Computed properties of KRbAl2O4 (I-4)

This crystal was built from RbAlO2 (I-42d) by replacing 50% of the Rb by K in an ordered pattern.

How was it computed?
We optimised the atoms and lattice with plane-wave r2SCAN in our DFT code, keeping the symmetry. We then ran the hybrid HSE06 (VASP) on the result. For comparison we relaxed it with PBEsol (our DFT code) and the machine-learned potential MACE-MPA-0.

Computing times, on virtual CPUs of a shared AMD EPYC server
Method | k-points | One run
r2SCAN (our DFT code) | 6×6×6 | 38 s on 1 CPU
PBEsol (our DFT code) | 6×6×6 | 24 s on 1 CPU
r2SCAN+D3(BJ) (our DFT code) | 6×6×6 | 16 s on 1 CPU
MS1 (VASP) | 6×6×6 | not given
M06-SX (VASP) | 3×3×3 | not given
HSE06 (VASP) | 3×3×3 | not given
HSE06+BSE (VASP) | 6×6×6 | not given
MACE-MPA-0 | n/a | under 1 s on 1 CPU
One run is the wall time to compute the 8-atom cell from scratch, at fixed geometry with those k-points, plus any analysis of its bands, orbitals and charges, which differs between methods. The time of a method with +BSE in its name includes its semilocal bands and screening, but not the run whose gap it borrows.

Where are the atoms?
{"space_group": "I-4 (No. 82)", "abc_angstrom": [5.54, 5.54, 7.792], "angles": [90, 90, 90], "sites": [["O", "8g", 0.4152, 0.2486, 0.1238], ["Al", "2b", 0, 0, 0.5], ["Al", "2d", 0.5, 0, 0.25], ["K", "2a", 0, 0, 0], ["Rb", "2c", 0, 0.5, 0.25]]}

Rb has 4 O at 2.86 Å; K has 4 O at 2.85 Å; Al has 4 O at 1.76 Å.

What does the calculation predict?
Property | r2SCAN | HSE06 | PBEsol | MACE-MPA-0
Band gap (eV) | 4.74 | 5.68 | 3.96 | n/a
Formation energy (eV/atom) | −2.792 | n/a | −2.577 | −2.683
Volume per atom (Å³) | 14.95 | n/a | 14.88 | 15.60
Mean static permittivity | 8.9 | n/a | 9.5 | n/a
Bulk modulus (GPa) | n/a | n/a | 72 | 69
Harmonic-mean electron mass (m_e) | 0.409 | n/a | 0.395 | n/a

In r2SCAN the gap is direct; the valence edge is mainly O p. Excitons were added by the Bethe-Salpeter equation (HSE06+BSE, in VASP), on PBEsol bands moved rigidly to the gap of HSE06. In tests, such excitons' binding energies lay up to 35% above those of published calculations. The ions are held still. In a polar crystal their screening weakens the real binding, at times severalfold if it is well under 1 eV. The equation's k-mesh and limited bands can put its refractive index 5% off, or 10% near the absorption edge. HSE06's gap is often 1 to 3 eV too narrow in a wide-gap crystal, and about 1 eV in a thin film, which puts the excitons too low by as much, and an index up to 15% too high. In HSE06+BSE, the lowest direct exciton's binding energy is 0.71 eV and the mean refractive index at 589 nm is 1.73. The binding energy counts from the smallest direct gap, and that exciton is dark or weak. The cohesive energies that follow leave out zero-point motion and spin-orbit coupling. Auxiliary-field quantum Monte Carlo (AFQMC, in our DFT code with VASP) gives a cohesive energy of 5.32 ± 0.07 eV/atom at the r2SCAN geometry, while PBEsol gives 5.45, r2SCAN gives 5.30, Hartree-Fock gives 3.66 and the RPA on Hartree-Fock's orbitals gives 5.01.

What is known of its stability?
At 0 K, r2SCAN finds no imaginary vibration at the zone centre, though MACE-MPA-0 finds a vibration that is very soft or unstable. Its r2SCAN energy of mixing from RbAlO2 and KAlO2 in the I-42d structure is +6 meV/atom.